Nb7Pt6 (R-3m)

Nb7Pt6 was derived from Nb7Ni6 (R-3m) by replacing Ni by Pt.

How was it computed?
VASP relaxed the cell in PBEsol, with PBE PAW potentials (Nb_sv, Pt), a 500 eV cutoff, Gaussian smearing of 0.1 eV. A copy was also relaxed with the machine-learned potential SevenNet-0 and r2SCAN (VASP).

Computing times, on virtual CPUs of a shared server
Method | k-points | One run
PBEsol (VASP) | 8×8×8 | 2.7 min on 8 CPUs
r2SCAN (VASP) | 8×8×8 | 6.2 min on 16 CPUs
SevenNet-0 | n/a | under 1 s on 1 CPU
One run is the wall time to compute the 13-atom cell from scratch, at fixed geometry with those k-points, plus any analysis of its bands, orbitals and charges, which differs between methods.

The density of states is a broadened average over interpolated bands, and can be 20% or more from the value at the Fermi level itself.

Where are the atoms?
The crystal is trigonal (R-3m). Its primitive cell in fractional coordinates:
a, b, c = 5.201, 5.201, 9.646 Å; α, β, γ = 105.64°, 90°, 120°
Pt 0.0893 0.673 0.7623
Pt 0.0893 0.1786 0.7623
Pt 0.5837 0.673 0.7623
Pt 0.9107 0.327 0.2377
Pt 0.9107 0.8214 0.2377
Pt 0.4163 0.327 0.2377
Nb 0 0 0
Nb 0.1646 0.3292 0.4938
Nb 0.8354 0.6708 0.5062
Nb 0.3476 0.6953 0.0429
Nb 0.6524 0.3047 0.9571
Nb 0.4533 0.9066 0.3599
Nb 0.5467 0.0934 0.6401

What does the calculation predict?
Property | Method and value
Formation energy (eV/atom) | PBEsol gives −0.504, SevenNet-0 gives −0.445
Volume per atom (Å³) | PBEsol gives 16.52, SevenNet-0 gives 17.17, r2SCAN gives 17.01
Bulk modulus (GPa) | SevenNet-0 gives 206
Density of states within 0.4 eV of E_F (states/eV per atom) | PBEsol gives 0.82, r2SCAN gives 0.79

It has no band gap in PBEsol, and the states at the Fermi level are mainly Nb d and Pt d.

What is known of its stability?
At 0 K, SevenNet-0 finds a vibration that is very soft or unstable.